Relaxed structures: TaS2

In a sheet of TaS2, one S atom in 24 was replaced by P, Cl or Se. All runs used one cell of 36 atoms, in which the atoms and the in-plane lattice relaxed.

P substituting for S in a sheet of TaS2, 1 in 24, relaxed in PBEsol (VASP):
36
Lattice="9.9975 5.7721 0 -9.9975 5.7721 0 0 0 16.0958" pbc="T T F"
P 0 1.924 6.442
S -8.325 4.813 6.514
S -4.996 4.808 6.528
S -1.661 4.814 6.514
S 1.661 4.814 6.514
S 4.996 4.808 6.528
S 8.325 4.813 6.514
S -6.664 7.689 6.514
S -3.333 7.696 6.535
S 0 7.7 6.528
S 3.333 7.696 6.535
S 6.664 7.689 6.514
Ta 0 0.049 8.032
Ta -1.624 2.861 8.032
Ta 1.624 2.861 8.032
Ta -6.671 5.776 8.05
Ta 0 5.765 8.05
Ta 6.671 5.776 8.05
Ta -4.983 2.881 8.055
Ta 4.983 2.881 8.055
Ta -3.32 5.761 8.055
Ta 3.32 5.761 8.055
Ta -1.663 8.675 8.055
Ta 1.663 8.675 8.055
S -6.658 3.848 9.579
S -3.313 3.837 9.576
S 3.313 3.837 9.576
S 6.658 3.848 9.579
S 0 3.851 9.589
S -8.328 6.732 9.589
S -4.995 6.728 9.579
S -1.663 6.741 9.579
S 1.663 6.741 9.579
S 4.995 6.728 9.579
S 8.328 6.732 9.589
S 0 9.642 9.576

Cl substituting for S in a sheet of TaS2, 1 in 24, relaxed in PBEsol (VASP):
36
Lattice="10.0214 5.7858 0 -10.0214 5.7858 0 0 0 16.0958" pbc="T T F"
S -3.34 7.714 6.378
S 3.34 7.714 6.378
S -8.325 4.806 6.525
S -4.977 4.802 6.539
S 4.977 4.802 6.539
S 8.325 4.806 6.525
S -1.67 4.852 6.525
S 1.67 4.852 6.525
S -6.655 7.699 6.525
S 6.655 7.699 6.525
S 0 7.754 6.539
Cl 0 1.929 6.663
Ta -3.327 5.93 8.038
Ta 3.327 5.93 8.038
Ta -4.893 8.596 8.038
Ta -1.801 8.618 8.038
Ta 1.801 8.618 8.038
Ta 4.893 8.596 8.038
Ta -1.94 3.048 8.093
Ta 1.94 3.048 8.093
Ta -6.589 5.733 8.056
Ta 6.589 5.733 8.056
Ta 0 5.892 8.056
Ta 0 11.261 8.093
S -1.642 0.981 9.431
S 1.642 0.981 9.431
S 0 3.825 9.431
S -6.69 3.866 9.629
S -3.463 3.928 9.597
S 3.463 3.928 9.597
S 6.69 3.866 9.629
S -1.667 6.738 9.629
S 1.667 6.738 9.629
S -5.023 6.753 9.629
S 5.023 6.753 9.629
S 0 9.502 9.597

Se substituting for S in a sheet of TaS2, 1 in 24, relaxed in PBEsol (VASP):
36
Lattice="9.9966 5.7715 0 -9.9966 5.7715 0 0 0 16.0958" pbc="T T F"
Se 0 1.924 6.312
S -8.318 4.802 6.517
S -4.992 4.806 6.531
S -1.667 4.824 6.517
S 1.667 4.824 6.517
S 4.992 4.806 6.531
S 8.318 4.802 6.517
S -6.651 7.689 6.517
S -3.332 7.695 6.534
S 0 7.703 6.531
S 3.332 7.695 6.534
S 6.651 7.689 6.517
Ta -1.67 2.888 8.039
Ta 1.67 2.888 8.039
Ta 0 11.538 8.039
Ta -6.656 5.766 8.055
Ta -3.317 5.766 8.06
Ta 0 5.782 8.055
Ta 3.317 5.766 8.06
Ta 6.656 5.766 8.055
Ta -5.011 8.646 8.06
Ta 5.011 8.646 8.06
Ta -1.669 8.673 8.06
Ta 1.669 8.673 8.06
S -1.66 0.965 9.567
S 1.66 0.965 9.567
S -6.658 3.848 9.591
S -3.323 3.842 9.587
S 0 3.841 9.567
S 3.323 3.842 9.587
S 6.658 3.848 9.591
S -4.996 6.728 9.591
S -1.663 6.738 9.591
S 1.663 6.738 9.591
S 4.996 6.728 9.591
S 0 9.63 9.587
